Relaxed structures: Mg4Ag3Au

In Mg4Ag3Au, one Mg atom in 16 was replaced by Cu, Cd or Sn. All runs used one cell of 32 atoms, in which the atoms and the lattice relaxed.

Cu substituting for Mg in Mg4Ag3Au (Im-3m), 1 in 16, relaxed in r2SCAN:
{"group": "R-3m", "cell": {"a": 9.263, "c": 22.718}, "sites": [["Ag", "18h", 0.0004, 0.5002, 0.125], ["Ag", "18h", 0.0099, 0.5049, 0.6261], ["Au", "6c", 0, 0, 0.1228], ["Au", "6c", 0, 0, 0.3752], ["Cu", "3a", 0, 0, 0], ["Mg", "3b", 0, 0, 0.5], ["Mg", "6c", 0, 0, 0.2504], ["Mg", "9d", 0, 0.5, 0.5], ["Mg", "9e", 0, 0.5, 0], ["Mg", "18h", 0.0012, 0.5006, 0.7498]]}

Cu substituting for Mg in Mg4Ag3Au (Im-3m), 1 in 16, relaxed in PBEsol:
{"group": "R-3m", "cell": {"a": 9.213, "c": 22.586}, "sites": [["Ag", "18h", 0.0006, 0.5003, 0.125], ["Ag", "18h", 0.0099, 0.505, 0.6261], ["Au", "6c", 0, 0, 0.1224], ["Au", "6c", 0, 0, 0.3752], ["Cu", "3a", 0, 0, 0], ["Mg", "3b", 0, 0, 0.5], ["Mg", "6c", 0, 0, 0.2502], ["Mg", "9d", 0, 0.5, 0.5], ["Mg", "9e", 0, 0.5, 0], ["Mg", "18h", 0.0014, 0.5007, 0.7497]]}

Cd substituting for Mg in Mg4Ag3Au (Im-3m), 1 in 16, relaxed in r2SCAN:
{"group": "R-3m", "cell": {"a": 9.313, "c": 22.852}, "sites": [["Ag", "18h", 0.0001, 0.5001, 0.1248], ["Ag", "18h", 0.0025, 0.5013, 0.3752], ["Au", "6c", 0, 0, 0.1283], ["Au", "6c", 0, 0, 0.3755], ["Cd", "3a", 0, 0, 0], ["Mg", "3b", 0, 0, 0.5], ["Mg", "6c", 0, 0, 0.2507], ["Mg", "9d", 0, 0.5, 0.5], ["Mg", "9e", 0, 0.5, 0], ["Mg", "18h", 0.0012, 0.5006, 0.7501]]}

Cd substituting for Mg in Mg4Ag3Au (Im-3m), 1 in 16, relaxed in PBEsol:
{"group": "R-3m", "cell": {"a": 9.262, "c": 22.72}, "sites": [["Ag", "18h", 0.0002, 0.5001, 0.1248], ["Ag", "18h", 0.0025, 0.5012, 0.3752], ["Au", "6c", 0, 0, 0.128], ["Au", "6c", 0, 0, 0.3755], ["Cd", "3a", 0, 0, 0], ["Mg", "3b", 0, 0, 0.5], ["Mg", "6c", 0, 0, 0.2507], ["Mg", "9d", 0, 0.5, 0.5], ["Mg", "9e", 0, 0.5, 0], ["Mg", "18h", 0.0016, 0.5008, 0.75]]}

Sn substituting for Mg in Mg4Ag3Au (Im-3m), 1 in 16, relaxed in r2SCAN:
{"group": "R-3m", "cell": {"a": 9.328, "c": 22.945}, "sites": [["Ag", "18h", 0.0001, 0.5001, 0.1246], ["Ag", "18h", 0.0054, 0.5027, 0.3758], ["Au", "6c", 0, 0, 0.1298], ["Au", "6c", 0, 0, 0.3761], ["Mg", "3b", 0, 0, 0.5], ["Mg", "6c", 0, 0, 0.2511], ["Mg", "9d", 0, 0.5, 0.5], ["Mg", "9e", 0, 0.5, 0], ["Mg", "18h", 0.0007, 0.5004, 0.2494], ["Sn", "3a", 0, 0, 0]]}

Sn substituting for Mg in Mg4Ag3Au (Im-3m), 1 in 16, relaxed in PBEsol:
{"group": "R-3m", "cell": {"a": 9.278, "c": 22.815}, "sites": [["Ag", "18h", 0.0001, 0.5, 0.8754], ["Ag", "18h", 0.0051, 0.5026, 0.3757], ["Au", "6c", 0, 0, 0.1292], ["Au", "6c", 0, 0, 0.376], ["Mg", "3b", 0, 0, 0.5], ["Mg", "6c", 0, 0, 0.2509], ["Mg", "9d", 0, 0.5, 0.5], ["Mg", "9e", 0, 0.5, 0], ["Mg", "18h", 0.0009, 0.5004, 0.2494], ["Sn", "3a", 0, 0, 0]]}
